Relaxed structures: SrLaAgSeTe2

In SrLaAgSeTe2, every Sr atom was replaced by Ca or Pb. Each began in the structure of SrLaAgSeTe2, and the atoms and the lattice relaxed within its symmetry.

SrLaAgSeTe2 (Cmcm), relaxed in r2SCAN+SOC (our DFT code):
{"group": "Cmcm", "cell": {"a": 4.502, "b": 14.699, "c": 11.245}, "sites": [["Ag", "4c", 0, 0.4775, 0.75], ["La", "4a", 0, 0, 0], ["Se", "4c", 0, 0.0825, 0.75], ["Sr", "4c", 0, 0.2644, 0.25], ["Te", "8f", 0, 0.3507, 0.5648]]}

SrLaAgSeTe2 (Cmcm), relaxed in TM (VASP):
{"group": "Cmcm", "cell": {"a": 4.453, "b": 14.542, "c": 11.049}, "sites": [["Ag", "4c", 0, 0.4777, 0.75], ["La", "4a", 0, 0, 0], ["Se", "4c", 0, 0.0841, 0.75], ["Sr", "4c", 0, 0.263, 0.25], ["Te", "8f", 0, 0.3489, 0.5638]]}

SrLaAgSeTe2 (Cmcm), relaxed in HISS+SOC (our DFT code):
{"group": "Cmcm", "cell": {"a": 4.498, "b": 14.665, "c": 11.244}, "sites": [["Ag", "4c", 0, 0.4774, 0.75], ["La", "4a", 0, 0, 0], ["Se", "4c", 0, 0.0824, 0.75], ["Sr", "4c", 0, 0.2644, 0.25], ["Te", "8f", 0, 0.351, 0.5642]]}

SrLaAgSeTe2 (Cmcm), relaxed in BLYP (SIESTA):
{"group": "Cmcm", "cell": {"a": 4.618, "b": 15.068, "c": 11.551}, "sites": [["Ag", "4c", 0, 0.4777, 0.75], ["La", "4a", 0, 0, 0], ["Se", "4c", 0, 0.0857, 0.75], ["Sr", "4c", 0, 0.2635, 0.25], ["Te", "8f", 0, 0.3518, 0.5637]]}

CaLaAgSeTe2 (Cmcm), relaxed in PBEsol (our DFT code):
{"group": "Cmcm", "cell": {"a": 4.328, "b": 14.141, "c": 11.008}, "sites": [["Ag", "4c", 0, 0.4801, 0.75], ["Ca", "4c", 0, 0.2623, 0.25], ["La", "4a", 0, 0, 0], ["Se", "4c", 0, 0.0906, 0.75], ["Te", "8f", 0, 0.3445, 0.57]]}

CaLaAgSeTe2 (Cmcm), relaxed in r2SCAN (our DFT code):
{"group": "Cmcm", "cell": {"a": 4.401, "b": 14.393, "c": 11.237}, "sites": [["Ag", "4c", 0, 0.4809, 0.75], ["Ca", "4c", 0, 0.2619, 0.25], ["La", "4a", 0, 0, 0], ["Se", "4c", 0, 0.0914, 0.75], ["Te", "8f", 0, 0.3473, 0.5706]]}

CaLaAgSeTe2 (Cmcm), relaxed in TM (VASP):
{"group": "Cmcm", "cell": {"a": 4.355, "b": 14.289, "c": 10.982}, "sites": [["Ag", "4c", 0, 0.4807, 0.75], ["Ca", "4c", 0, 0.2606, 0.25], ["La", "4a", 0, 0, 0], ["Se", "4c", 0, 0.0925, 0.75], ["Te", "8f", 0, 0.3453, 0.5689]]}

CaLaAgSeTe2 (Cmcm), relaxed in HISS+SOC (our DFT code):
{"group": "Cmcm", "cell": {"a": 4.407, "b": 14.373, "c": 11.237}, "sites": [["Ag", "4c", 0, 0.4808, 0.75], ["Ca", "4c", 0, 0.2621, 0.25], ["La", "4a", 0, 0, 0], ["Se", "4c", 0, 0.0908, 0.75], ["Te", "8f", 0, 0.3479, 0.5698]]}

PbLaAgSeTe2 (Cmcm), relaxed in PBEsol (our DFT code):
{"group": "Cmcm", "cell": {"a": 4.371, "b": 14.462, "c": 10.932}, "sites": [["Ag", "4c", 0, 0.4777, 0.75], ["La", "4a", 0, 0, 0], ["Pb", "4c", 0, 0.2549, 0.25], ["Se", "4c", 0, 0.0847, 0.75], ["Te", "8f", 0, 0.3464, 0.5652]]}

PbLaAgSeTe2 (Cmcm), relaxed in r2SCAN+SOC (our DFT code):
{"group": "Cmcm", "cell": {"a": 4.454, "b": 14.673, "c": 11.181}, "sites": [["Ag", "4c", 0, 0.4793, 0.75], ["La", "4a", 0, 0, 0], ["Pb", "4c", 0, 0.2522, 0.25], ["Se", "4c", 0, 0.0844, 0.75], ["Te", "8f", 0, 0.3489, 0.5668]]}

PbLaAgSeTe2 (Cmcm), relaxed in TM (VASP):
{"group": "Cmcm", "cell": {"a": 4.402, "b": 14.513, "c": 10.947}, "sites": [["Ag", "4c", 0, 0.4782, 0.75], ["La", "4a", 0, 0, 0], ["Pb", "4c", 0, 0.253, 0.25], ["Se", "4c", 0, 0.0868, 0.75], ["Te", "8f", 0, 0.3467, 0.5642]]}

PbLaAgSeTe2 (Cmcm), relaxed in HISS+SOC (our DFT code):
{"group": "Cmcm", "cell": {"a": 4.446, "b": 14.595, "c": 11.134}, "sites": [["Ag", "4c", 0, 0.4795, 0.75], ["La", "4a", 0, 0, 0], ["Pb", "4c", 0, 0.2538, 0.25], ["Se", "4c", 0, 0.0853, 0.75], ["Te", "8f", 0, 0.3484, 0.5665]]}

PbLaAgSeTe2 (Cmcm), relaxed in BLYP (SIESTA):
{"group": "Cmcm", "cell": {"a": 4.603, "b": 15.122, "c": 11.481}, "sites": [["Ag", "4c", 0, 0.479, 0.75], ["La", "4a", 0, 0, 0], ["Pb", "4c", 0, 0.2553, 0.25], ["Se", "4c", 0, 0.0856, 0.75], ["Te", "8f", 0, 0.3512, 0.5643]]}

CaLaAgSeTe2 (Cmcm), held on the lattice of SrLaAgSeTe2, relaxed in HSE06 (our DFT code):
{"group": "Cmcm", "cell": {"a": 4.497, "b": 14.656, "c": 11.233}, "sites": [["Ag", "4c", 0, 0.4824, 0.75], ["Ca", "4c", 0, 0.2631, 0.25], ["La", "4a", 0, 0, 0], ["Se", "4c", 0, 0.0903, 0.75], ["Te", "8f", 0, 0.3502, 0.5693]]}

CaLaAgSeTe2 (Cmcm), held on the lattice of SrLaAgSeTe2, relaxed in PBEsol (our DFT code):
{"group": "Cmcm", "cell": {"a": 4.42, "b": 14.412, "c": 11.055}, "sites": [["Ag", "4c", 0, 0.4819, 0.75], ["Ca", "4c", 0, 0.2634, 0.25], ["La", "4a", 0, 0, 0], ["Se", "4c", 0, 0.0896, 0.75], ["Te", "8f", 0, 0.3475, 0.5701]]}

CaLaAgSeTe2 (Cmcm), held on the lattice of SrLaAgSeTe2, relaxed in r2SCAN (our DFT code):
{"group": "Cmcm", "cell": {"a": 4.503, "b": 14.697, "c": 11.248}, "sites": [["Ag", "4c", 0, 0.4826, 0.75], ["Ca", "4c", 0, 0.2637, 0.25], ["La", "4a", 0, 0, 0], ["Se", "4c", 0, 0.0903, 0.75], ["Te", "8f", 0, 0.3504, 0.5702]]}

CaLaAgSeTe2 (Cmcm), held on the lattice of SrLaAgSeTe2, relaxed in TM (VASP):
{"group": "Cmcm", "cell": {"a": 4.453, "b": 14.542, "c": 11.049}, "sites": [["Ag", "4c", 0, 0.4828, 0.75], ["Ca", "4c", 0, 0.2607, 0.25], ["La", "4a", 0, 0, 0], ["Se", "4c", 0, 0.092, 0.75], ["Te", "8f", 0, 0.3483, 0.5693]]}

CaLaAgSeTe2 (Cmcm), held on the lattice of SrLaAgSeTe2, relaxed in HISS+SOC (our DFT code):
{"group": "Cmcm", "cell": {"a": 4.498, "b": 14.664, "c": 11.244}, "sites": [["Ag", "4c", 0, 0.4822, 0.75], ["Ca", "4c", 0, 0.2641, 0.25], ["La", "4a", 0, 0, 0], ["Se", "4c", 0, 0.0897, 0.75], ["Te", "8f", 0, 0.3507, 0.5691]]}
